Mg3CuO4 (P2/m)

This crystal was modelled from Mg3ZnO4 (P2/m; itself made from MgO by substitution) by replacing Zn by Cu.

We optimised the atoms and lattice with plane-wave PBE, keeping the symmetry. We then ran the hybrid HSE06 on the result. For comparison we relaxed it with the machine-learned potential SevenNet-0.

Computing times, on virtual CPUs of a shared Intel Xeon (Granite Rapids) server
Method | k-points | Work | Runs | Total CPU time
PBE | 7×11×4 | 5 cells of 16 atoms, relaxed, with elastic constants | 271 | 24 h
HSE06 | 4×6×2 | 5 cells of 16 atoms, fixed geometry | 5 | 86 min
SevenNet-0 | n/a | 5 cells of 16 atoms, relaxed, some with phonons and elastic constants | 334 | 4.8 min
This crystal was computed as one of a series. A total includes any relaxation, mostly from another method's geometry, and further runs for band edges, spin states, other properties or references, whose cells and meshes can differ.

The density of states is a broadened average over interpolated bands, and can be 20% or more from the value at the Fermi level itself. PBE often misses the gap of magnetic compounds like this one. The spins were started parallel, and another order may lie lower.

Monoclinic, P2/m (No. 10), with a = 5.192 Å, b = 3.020 Å, c = 9.990 Å, β = 100.6°
O 2m (0.241, 0, 0.754), 1g (1/2, 0, 1/2), 2n (1/4, 1/2, 0.250), 1e (1/2, 1/2, 0), 1a (0, 0, 0), 1f (0, 1/2, 1/2)
Mg 2m (0.380, 0, 0.128), 2m (0.128, 0, 0.375), 2n (0.875, 1/2, 0.123)
Cu 2n (0.373, 1/2, 0.626)

Property | Method and value
Formation energy (eV/atom) | PBE gives −2.101, SevenNet-0 gives −2.143
Spin moment per atom (μB) | PBE gives 0.04, HSE06 gives 0.12
Volume per atom (Å³) | PBE gives 9.62, SevenNet-0 gives 9.62
Bulk modulus (GPa) | PBE gives 154
Density of states within 0.4 eV of E_F (states/eV per atom) | PBE gives 0.24
Shear modulus (GPa) | PBE gives 77
Debye temperature from elasticity (K) | PBE gives 660

It has no band gap in PBE, and the states at the Fermi level are mainly Cu d and O p.

At 0 K, SevenNet-0 finds it unstable, with imaginary vibration at the zone centre (down to 191i cm⁻¹).